Relaxed structures: HfNb4MoN6

In HfNb4MoN6, one N atom in 24 (site 1 of 2) was replaced by C, O or P. All runs used one cell of 48 atoms, in which the atoms and the lattice relaxed.

HfNb4MoN6 (R3), relaxed in PBEsol:
{"group": "R3", "cell": {"a": 5.128, "c": 16.548}, "sites": [["Hf", "3a", 0, 0, 0.9167], ["Mo", "3a", 0, 0, 0.25], ["N", "9b", 0.0015, 0.3388, 0.0002], ["N", "9b", 0.0016, 0.3382, 0.8331], ["Nb", "3a", 0, 0, 0.5832], ["Nb", "9b", 0.0006, 0.6671, 0.75]]}

C substituting for N (site 1 of 2) in HfNb4MoN6 (R3), 1 in 24, relaxed in r2SCAN:
48
Lattice="5.1551 -2.9763 5.5696 -0.0017 5.9561 5.5731 -5.1603 -2.9772 5.5739" pbc="T T T"
N -0.865 -1.474 2.785
N 1.694 -0.018 2.785
N -0.845 1.486 2.785
Nb -2.583 -1.489 4.182
Nb 2.573 -1.487 4.178
Mo -0.006 0 4.181
Nb -0.005 2.982 4.179
N -3.428 -2.977 5.573
N -0.869 -1.469 5.568
N 4.285 -1.474 5.573
N -3.453 -0.016 5.577
N 1.704 -0.015 5.574
N -0.838 1.492 5.573
N -0.872 4.453 5.576
Nb -1.719 -2.976 6.979
Nb 3.44 -2.976 6.962
Nb -4.302 -1.49 6.966
Nb 0.858 -1.491 6.975
Nb -1.718 -0.003 6.982
Nb 3.439 0.003 6.961
Nb 0.862 1.491 6.963
Nb -1.722 2.977 6.967
Nb 0.854 4.469 6.966
N -0.873 -4.464 8.354
N 1.722 -2.998 8.353
C -0.832 -1.5 8.356
N -3.459 0.023 8.359
N 1.725 0.024 8.353
N -0.874 1.487 8.357
N 4.287 1.479 8.352
N -3.426 2.977 8.357
N 1.733 2.976 8.355
Mo -0.014 -2.966 9.74
Hf -2.594 -1.486 9.746
Nb -0.009 -0.003 9.734
Hf 2.576 -1.487 9.754
Mo -2.587 1.494 9.753
Mo 2.577 1.493 9.751
Hf -0.004 2.98 9.756
N 1.715 0.019 11.149
N -0.878 1.474 11.146
N 1.738 2.969 11.143
N -0.843 -1.491 11.154
N -3.453 0.028 11.151
Nb 0.856 -1.486 12.534
Nb -1.725 0 12.534
Nb 0.854 1.49 12.535
Hf -0.007 0.004 15.324

C substituting for N (site 1 of 2) in HfNb4MoN6 (R3), 1 in 24, relaxed in PBEsol:
48
Lattice="5.1347 -2.9642 5.5024 -0.0016 5.9318 5.5058 -5.1393 -2.965 5.5062" pbc="T T T"
N -0.861 -1.462 2.751
N 1.683 -0.019 2.75
N -0.837 1.477 2.75
Nb -2.572 -1.483 4.131
Nb 2.563 -1.481 4.127
Mo -0.005 0.001 4.13
Nb -0.004 2.969 4.127
N -0.864 -1.456 5.502
N 4.27 -1.461 5.507
N 1.691 -0.017 5.508
N -0.83 1.482 5.507
Nb -1.713 -2.964 6.893
Nb 3.427 -2.964 6.878
Nb -4.285 -1.484 6.882
Nb 0.858 -1.486 6.889
Nb -1.712 -0.003 6.896
Nb 3.424 0.003 6.877
Nb 0.858 1.486 6.879
Nb -1.714 2.964 6.882
Nb 0.85 4.451 6.882
N 4.264 1.471 8.25
N -0.867 -4.437 8.252
N 1.706 -2.987 8.252
C -0.827 -1.496 8.254
N -3.441 0.029 8.256
N 1.717 0.029 8.251
N -0.875 1.478 8.255
N -3.407 2.961 8.255
N 1.731 2.96 8.253
Mo -0.012 -2.956 9.622
Hf -2.582 -1.479 9.63
Hf 2.565 -1.481 9.636
Nb -0.007 -0.001 9.618
Mo -2.575 1.488 9.635
Mo 2.567 1.486 9.633
Hf -0.004 2.968 9.639
N 1.689 -2.982 11.013
N -0.835 -1.489 11.02
N -3.438 0.035 11.017
N 1.709 0.026 11.015
N -0.88 1.466 11.012
N 4.26 1.468 11.012
N -3.41 2.962 11.013
N 1.737 2.952 11.009
Nb 0.853 -1.479 12.383
Nb -1.718 -0.001 12.382
Nb 0.85 1.483 12.384
Hf -0.007 0.004 15.139

O substituting for N (site 1 of 2) in HfNb4MoN6 (R3), 1 in 24, relaxed in r2SCAN:
48
Lattice="5.1442 -2.9726 5.6055 -0.0006 5.9413 5.604 -5.1404 -2.9697 5.6035" pbc="T T T"
N -0.862 -1.468 2.798
N -0.839 1.482 2.799
Nb -2.565 -1.487 4.197
Nb 2.58 -1.485 4.2
Mo 0.002 -0.001 4.2
Nb -0.001 2.97 4.2
N 1.738 -2.972 5.606
N -0.863 -1.469 5.61
N 4.278 -1.474 5.613
N -3.437 -0.013 5.606
N 1.706 -0.013 5.606
N -0.842 1.482 5.604
N 1.705 2.982 5.608
Nb -1.721 -2.989 6.979
Nb 3.434 -2.974 7.01
Nb -4.279 -1.489 7.007
Nb 0.881 -1.489 6.981
Nb -1.727 0.021 6.979
Nb 3.429 0.001 7.011
Nb 0.856 1.483 7.01
Nb -1.713 2.97 7.005
Nb 0.855 4.455 7.007
N -0.858 -4.425 8.404
N -3.421 -2.976 8.402
N 1.687 -2.973 8.404
O -0.861 -1.476 8.406
N -3.42 0.009 8.403
N 1.69 0.004 8.407
N -0.869 1.46 8.404
N 4.272 1.471 8.407
N -3.41 2.968 8.404
N 1.732 2.967 8.404
Mo 0.019 -3.001 9.827
Hf -2.582 -1.484 9.837
Hf 2.569 -1.487 9.804
Nb 0.015 0.026 9.837
Mo -2.568 1.482 9.806
Mo 2.575 1.483 9.806
Hf 0.003 2.974 9.803
N -0.836 -1.489 11.204
N 1.707 0.02 11.212
N -0.867 1.474 11.212
N 4.275 1.467 11.211
N -3.409 2.966 11.208
Nb 0.862 -1.484 12.613
Nb -1.709 -0.006 12.614
Nb 0.856 1.49 12.613
Hf 0.004 -0.005 15.412

O substituting for N (site 1 of 2) in HfNb4MoN6 (R3), 1 in 24, relaxed in PBEsol:
48
Lattice="5.1267 -2.9622 5.5324 -0.0002 5.9195 5.5299 -5.122 -2.9593 5.5296" pbc="T T T"
N -0.857 -1.457 2.761
N 1.706 -0.009 2.761
N -0.831 1.472 2.761
Nb -2.556 -1.482 4.142
Nb 2.571 -1.48 4.145
Mo 0.002 -0.002 4.145
Nb 0 2.959 4.144
N -0.858 -1.457 5.54
N 4.263 -1.464 5.541
N 1.694 -0.016 5.533
N -0.832 1.474 5.53
N 1.7 2.978 5.535
Nb -1.714 -2.977 6.888
Nb 3.422 -2.962 6.919
Nb -4.263 -1.484 6.914
Nb 0.878 -1.485 6.89
Nb -1.722 0.022 6.886
Nb 3.416 -0.001 6.919
Nb 0.854 1.478 6.918
Nb -1.706 2.959 6.913
Nb 0.851 4.437 6.915
N -0.854 -4.405 8.293
N 1.678 -2.965 8.293
O -0.851 -1.473 8.29
N -3.408 0.016 8.291
N 1.687 0.011 8.296
N -0.871 1.454 8.292
N 4.253 1.462 8.295
N -3.393 2.952 8.292
N 1.731 2.951 8.293
Mo 0.022 -2.994 9.7
Hf -2.571 -1.479 9.705
Hf 2.561 -1.482 9.676
Nb 0.016 0.024 9.707
Mo -2.557 1.476 9.677
Mo 2.567 1.477 9.677
Hf 0.004 2.962 9.675
N 1.696 -2.978 11.065
N -0.826 -1.489 11.055
N 1.704 0.026 11.066
N -0.87 1.465 11.066
N 4.255 1.459 11.065
N -3.391 2.95 11.061
N 1.738 2.953 11.064
Nb 0.859 -1.478 12.447
Nb -1.701 -0.008 12.448
Nb 0.853 1.483 12.447
Hf 0.006 -0.007 15.209

P substituting for N (site 1 of 2) in HfNb4MoN6 (R3), 1 in 24, relaxed in r2SCAN:
48
Lattice="5.1784 -2.9968 5.6182 -0.0057 5.9936 5.6236 -5.1857 -2.9944 5.6263" pbc="T T T"
N -0.873 -1.483 2.802
N 1.69 -0.021 2.806
N -0.853 1.497 2.809
Nb -2.587 -1.504 4.209
Nb 2.594 -1.497 4.201
Mo -0.02 0 4.205
Nb -0.025 3.006 4.215
N -0.881 -1.472 5.575
N 4.292 -1.517 5.64
N -3.459 -0.013 5.636
N 1.723 0.002 5.613
N -0.852 1.514 5.615
N 1.696 3.033 5.64
Nb 0.972 -1.499 6.926
Nb -1.791 -3.072 6.961
Nb 3.466 -3.005 7.027
Nb -4.325 -1.502 7.038
Nb 3.469 0.009 7.032
Nb -1.771 0.068 6.993
Nb 0.855 1.502 7.035
Nb -1.737 3.006 7.029
Nb 0.838 4.491 7.027
N 1.743 -3.024 8.429
P -0.781 -1.555 8.439
N -3.487 0.031 8.437
N 1.741 0.037 8.429
N -0.888 1.516 8.431
N 4.3 1.486 8.434
N -3.447 2.998 8.434
N 1.735 2.997 8.428
Hf 2.573 -1.494 9.826
Mo -2.607 1.51 9.84
Mo 2.59 1.506 9.835
Hf -0.007 3.021 9.827
Mo 0.036 -3.096 9.922
Hf -2.693 -1.476 9.908
Nb 0.025 0.099 9.909
N 4.292 1.481 11.244
N -3.477 2.994 11.236
N 1.761 2.965 11.226
N -0.857 -1.489 11.302
N 1.729 0.024 11.259
N -0.887 1.492 11.253
Nb 0.845 -1.489 12.661
Nb -1.74 -0.011 12.664
Nb 0.856 1.503 12.661
N -0.886 1.482 14.056
Hf -0.015 -0.013 15.463

P substituting for N (site 1 of 2) in HfNb4MoN6 (R3), 1 in 24, relaxed in PBEsol:
48
Lattice="5.16 -2.9855 5.545 -0.0052 5.9717 5.5502 -5.1658 -2.9828 5.5518" pbc="T T T"
N -0.869 -1.471 2.766
N 1.681 -0.02 2.768
N -0.845 1.487 2.771
Nb 2.582 -1.491 4.145
Nb -2.578 -1.5 4.154
Mo -0.019 0 4.151
Nb -0.024 2.996 4.159
N -0.875 -1.459 5.511
N 1.711 0.002 5.54
N -0.839 1.506 5.542
N 4.273 -1.508 5.568
N -3.45 -0.015 5.563
N 1.69 3.033 5.568
Nb 0.976 -1.498 6.833
Nb -1.785 -3.063 6.867
Nb 3.455 -2.994 6.937
Nb -4.309 -1.495 6.944
Nb 3.456 0.009 6.939
Nb -1.765 0.07 6.899
Nb 0.854 1.497 6.943
Nb -1.728 2.994 6.938
Nb 0.834 4.476 6.937
N 1.726 -3.013 8.318
P -0.776 -1.547 8.329
N -3.471 0.038 8.325
N 1.733 0.04 8.316
N -0.89 1.507 8.321
N 4.278 1.479 8.321
N -3.428 2.983 8.323
N 1.733 2.982 8.317
Hf 2.565 -1.488 9.698
Mo -2.596 1.506 9.711
Mo 2.583 1.5 9.705
Hf -0.006 3.009 9.701
Mo 0.041 -3.092 9.796
Hf -2.682 -1.469 9.777
Nb 0.032 0.102 9.781
N -0.847 -1.486 11.146
N 1.73 0.032 11.114
N -0.889 1.484 11.107
N 4.271 1.472 11.098
N 1.764 2.944 11.08
N -3.463 2.98 11.087
Nb 0.845 -1.481 12.494
Nb -1.733 -0.01 12.497
Nb 0.853 1.496 12.496
N -0.88 1.489 13.869
Hf -0.016 -0.013 15.259
